Relaxed structures: SrRuO3

In SrRuO3, every Sr atom was replaced by Ca or Pb. Each began in the structure of SrRuO3, and the atoms and the lattice relaxed within its symmetry.

SrRuO3 (I4/mcm), spin-polarized, unstable to distortion according to a learned potential, relaxed in PBEsol (Quantum ESPRESSO):
{"group": "I4/mcm", "cell": {"a": 5.483, "c": 7.912}, "sites": [["O", "4a", 0, 0, 0.25], ["O", "8h", 0.2026, 0.2974, 0.5], ["Ru", "4c", 0, 0, 0], ["Sr", "4b", 0, 0.5, 0.25]]}

PbRuO3 (I4/mcm), spin-polarized, unstable to distortion according to a learned potential, relaxed in PBEsol (Quantum ESPRESSO):
{"group": "I4/mcm", "cell": {"a": 5.506, "c": 7.958}, "sites": [["O", "4a", 0, 0, 0.25], ["O", "8h", 0.1962, 0.3038, 0.5], ["Pb", "4b", 0, 0.5, 0.25], ["Ru", "4c", 0, 0, 0]]}

CaRuO3 (I4/mcm), held on the lattice of SrRuO3, spin-polarized, relaxed in PBEsol (Quantum ESPRESSO):
{"group": "I4/mcm", "cell": {"a": 5.483, "c": 7.912}, "sites": [["Ca", "4b", 0, 0.5, 0.25], ["O", "4a", 0, 0, 0.25], ["O", "8h", 0.1836, 0.3164, 0.5], ["Ru", "4c", 0, 0, 0]]}
